Computed properties of HfTiNb2Ge2 (I4mm)

The starting structure is a calculated one from the Open Quantum Materials Database.

How was it computed?
VASP relaxed the cell in r2SCAN, with PBE PAW potentials (Ti_sv, Ge_d, Nb_sv, Hf_pv), a 500 eV cutoff, Gaussian smearing of 0.1 eV. That geometry also served for the hybrid HSE06 (VASP). A copy was also relaxed with PBEsol (Quantum ESPRESSO) and the machine-learned potential PET-OMat-S.

Computing times, on virtual CPUs of a shared Intel Xeon server
Method | k-points | One run
r2SCAN (VASP) | 10×10×10 | not given
r2SCAN (GPAW) | 10×10×10 | 10 min on 8 CPUs
PBEsol (Quantum ESPRESSO) | 10×10×10 | not given
mBEEF (VASP) | 10×10×10 | not given
TM (VASP) | 10×10×10 | not given
HSE06 (VASP) | 10×10×10 | not given
PET-OMat-S | n/a | under 1 s on 1 CPU
One run is the wall time to compute the 6-atom cell from scratch, at fixed geometry with those k-points, plus any analysis of its bands, orbitals and charges, which differs between methods. HSE06 (VASP) takes its exact exchange from every second k-point along each axis.

HSE06 tends to make a metal's bands too wide and its moments too large, so a GGA is often nearer to measurement. The density of states is a broadened average over interpolated bands, and can be 20% or more from the value at the Fermi level itself.

Where are the atoms?
data_HfTiNb2Ge2
_symmetry_space_group_name_H-M 'I4mm'
_symmetry_Int_Tables_number 107
_cell_length_a 3.811
_cell_length_b 3.811
_cell_length_c 14.544
_cell_angle_alpha 90
_cell_angle_beta 90
_cell_angle_gamma 90
loop_
_atom_site_label
_atom_site_fract_x
_atom_site_fract_y
_atom_site_fract_z
Ti1 0 0 0.648
Ge1 0 0 0.4623
Ge2 0 0 0.1833
Nb1 0 0.5 0.3215
Hf1 0 0 0.9995

What is known of its stability?
At 0 K, PET-OMat-S finds no imaginary vibration in a supercell of 24 atoms.

What does the calculation predict?
Property | Method and value
Formation energy (eV/atom) | r2SCAN gives −0.629, PBEsol gives −0.621, PET-OMat-S gives −0.550
Volume per atom (Å³) | r2SCAN gives 17.60, PBEsol gives 17.19, PET-OMat-S gives 17.92
Bulk modulus (GPa) | PET-OMat-S gives 143
Density of states at E_F (states/eV per atom) | r2SCAN gives 0.49, HSE06 gives 0.38, PBEsol gives 0.50

It has no band gap in r2SCAN, and the states at the Fermi level are mainly Nb d and Ti d. It has none in HSE06 either.